Relaxed structures: MgCo6Ge3Si3

Hydrostatic pressure was applied to MgCo6Ge3Si3. The atoms and the lattice relaxed at each pressure.

MgCo6Ge3Si3 (P-6m2), at 1.5 GPa, relaxed in PBE (GPAW):
{"group": "P-6m2", "cell": {"a": 4.985, "c": 7.534}, "sites": [["Co", "6n", 0.501, 0.002, 0.2449], ["Ge", "1d", "1/3", "2/3", 0.5], ["Ge", "2g", 0, 0, 0.3376], ["Mg", "1a", 0, 0, 0], ["Si", "1c", "1/3", "2/3", 0], ["Si", "1e", "2/3", "1/3", 0], ["Si", "1f", "2/3", "1/3", 0.5]]}

MgCo6Ge3Si3 (P-6m2), at 3 GPa, relaxed in PBE (GPAW):
{"group": "P-6m2", "cell": {"a": 4.97, "c": 7.518}, "sites": [["Co", "6n", 0.501, 0.0019, 0.2449], ["Ge", "1d", "1/3", "2/3", 0.5], ["Ge", "2g", 0, 0, 0.3376], ["Mg", "1a", 0, 0, 0], ["Si", "1c", "1/3", "2/3", 0], ["Si", "1e", "2/3", "1/3", 0], ["Si", "1f", "2/3", "1/3", 0.5]]}

MgCo6Ge3Si3 (P-6m2), at 6 GPa, relaxed in PBE (GPAW):
{"group": "P-6m2", "cell": {"a": 4.941, "c": 7.489}, "sites": [["Co", "6n", 0.5009, 0.0019, 0.2448], ["Ge", "1d", "1/3", "2/3", 0.5], ["Ge", "2g", 0, 0, 0.3375], ["Mg", "1a", 0, 0, 0], ["Si", "1c", "1/3", "2/3", 0], ["Si", "1e", "2/3", "1/3", 0], ["Si", "1f", "2/3", "1/3", 0.5]]}
